Computed properties of RbMoBr6 (R-3m)

This crystal was modelled from RbWBr6 (R-3m) by replacing W by Mo.

Method
The geometry is from r2SCAN (VASP, 450 eV cutoff) under symmetry constraints. Single-point runs followed with PBEsol+SOC (VASP). Values from the hybrid HSE06 (VASP) and PBEsol (VASP) follow a separate relaxation.

Computing times, on virtual CPUs of a shared Intel Xeon server
Method | k-points | One run
r2SCAN (VASP) | 6×6×6 | not given
r2SCAN (GPAW) | 6×6×6 | 5.2 min on 8 CPUs
PBEsol (VASP) | 6×6×6 | not given
PBEsol+SOC (VASP) | 6×6×6 | not given
LAK (VASP) | 6×6×6 | not given
MS0 (VASP) | 6×6×6 | not given
HSE06 (VASP) | 3×3×3 | not given
HSEsol (VASP) | 3×3×3 | not given
PBEsol+DMFT (w2dynamics) | 6×6×6 | not given
One run is the wall time to compute the 8-atom cell from scratch, at fixed geometry with those k-points, plus any analysis of its bands, orbitals and charges, which differs between methods. Semilocal runs correct the energies, forces and stresses of HSE06 (VASP) for a coarse k-mesh, and a single run's time leaves them out. DMFT's k-points and times are for primitive cells, which can have fewer atoms, and one run covers its bands and all the iterations of its loop.

The formation energy's elemental references include the Br2 molecule. The HSE06 k-mesh is coarse, which can put its gap about 0.05 eV off. The density of states is a broadened average over interpolated bands, and can be 20% or more from the value at the Fermi level itself. The spins were started parallel, and another order may lie lower.

Structure
data_RbMoBr6
_symmetry_space_group_name_H-M 'R-3m'
_symmetry_Int_Tables_number 166
_cell_length_a 10.098
_cell_length_b 10.098
_cell_length_c 9.054
_cell_angle_alpha 90
_cell_angle_beta 90
_cell_angle_gamma 120
loop_
_atom_site_label
_atom_site_fract_x
_atom_site_fract_y
_atom_site_fract_z
Br1 0.2166 0.4333 0.0072
Rb1 0 0 0
Mo1 0 0 0.5

Properties
Property | r2SCAN | HSE06 | PBEsol | PBEsol+SOC
Band gap (eV) | 0.16 | 1.24 | 0.00 | 0.00
Formation energy (eV/atom) | −1.096 | −0.937 | −0.952 | n/a
Spin moment per atom (μB) | 0.12 | 0.12 | 0.12 | 0.12
Volume per atom (Å³) | 33.32 | 35.99 | 31.43 | n/a
Density of states at E_F (states/eV per atom) | n/a | n/a | 0.65 | 0.68

The r2SCAN gap is so narrow that the bands may be crossed or inverted. Dynamical mean-field theory (PBEsol+DMFT in w2dynamics; U = 3.7 eV and J = 0.53 eV on Mo d; a static U of 3 eV on Br p) describes the paramagnet at 600 K. Such results depend on U and J, and some true Mott insulators stay metals. The paramagnet is a metal whose quasiparticles are damped, so its mass enhancement is rough. It has a mass enhancement of 1.7 and unscreened d moments of up to 1.0 μB.

Stability
At 0 K, the machine-learned potential MACE-MPA-0 finds almost no stiffness against one strain.